Pb3SrTa2O9 (P-3m1)

This crystal was modelled from Ba3SrTa2O9 (P-3m1) by replacing Ba by Pb.

The geometry is from HSE06 (VASP, 520 eV cutoff) under symmetry constraints. Values from r2SCAN (VASP), the machine-learned potential SevenNet-l3i5 and MS1 (VASP) follow a separate relaxation.

Computing times, on virtual CPUs of a shared AMD EPYC server
Method | k-points | One run
HSE06 (VASP) | 3×3×2 | 19 min on 16 CPUs
r2SCAN (VASP) | 5×5×3 | 4.2 min on 4 CPUs
MS1 (VASP) | 5×5×3 | 3.9 min on 4 CPUs
TPSS (VASP) | 5×5×3 | 12 min on 1 CPU
HSEsol (VASP) | 3×3×2 | 12 min on 16 CPUs
HSE06+BSE (VASP) | 5×5×3 | 25 min on 16 CPUs
SevenNet-l3i5 | n/a | 1.5 s on 1 CPU
One run is the wall time to compute the 15-atom cell from scratch, at fixed geometry with those k-points, plus any analysis of its bands, orbitals and charges, which differs between methods. Semilocal runs correct the energies, forces and stresses of HSE06 (VASP) for a coarse k-mesh, and a single run's time leaves them out. The time of a method with +BSE in its name includes its semilocal bands and screening, but not the run whose gap it borrows.

A machine-learned potential finds that this structure, once disturbed, distorts and gains at least 55 meV per atom. Spin-orbit coupling is left out of the properties listed below, though the crystal holds Pb. MS1 is a meta-GGA “made simple”, with one fitted parameter. MS1 typically makes a semiconductor's gap 0.6 eV too narrow. The HSE06 k-mesh is coarse, which can put its gap about 0.05 eV off.

The crystal is trigonal (P-3m1). Its primitive cell in POSCAR format:
Pb3SrTa2O9
1.0
5.8221 0 0
-2.911 5.0421 0
0 0 8.041
O Sr Pb Ta
9 1 3 2
Direct
0.5 0 0
0 0.5 0
0.5 0.5 0
0.1696 0.8304 0.7187
0.8304 0.1696 0.2813
0.1696 0.3393 0.7187
0.8304 0.6607 0.2813
0.6607 0.8304 0.7187
0.3393 0.1696 0.2813
0 0 0.5
0 0 0
0.3333 0.6667 0.2335
0.6667 0.3333 0.7665
0.3333 0.6667 0.8245
0.6667 0.3333 0.1755

Sr has 6 O at 2.45 Å; Ta has 6 O at 1.86 to 2.19 Å.

Method | Band gap (eV) | Formation energy (eV/atom) | Volume per atom (Å³) | Harmonic-mean electron mass (m_e)
HSE06 | 3.81 | −2.213 | 15.74 | n/a
r2SCAN | 3.04 | −2.395 | 15.75 | 0.526
SevenNet-l3i5 | n/a | −2.166 | 16.15 | n/a
MS1 | 2.91 | −2.177 | 15.99 | n/a

In HSE06 the conduction edge is mainly Pb p and Ta d. Excitons were added by the Bethe-Salpeter equation (HSE06+BSE, in VASP), on r2SCAN bands moved rigidly to the gap of HSE06. The equation's k-mesh and limited bands can put its refractive index 5% off, or 10% near the absorption edge. HSE06's gap is often 1 to 3 eV too narrow in a wide-gap crystal, and about 1 eV in a thin film, which puts the excitons too low by as much, and an index up to 15% too high. In HSE06+BSE, the mean refractive index at 589 nm is 2.41.

At 0 K, PBEsol in the program VASP finds a vibration that is very soft or unstable.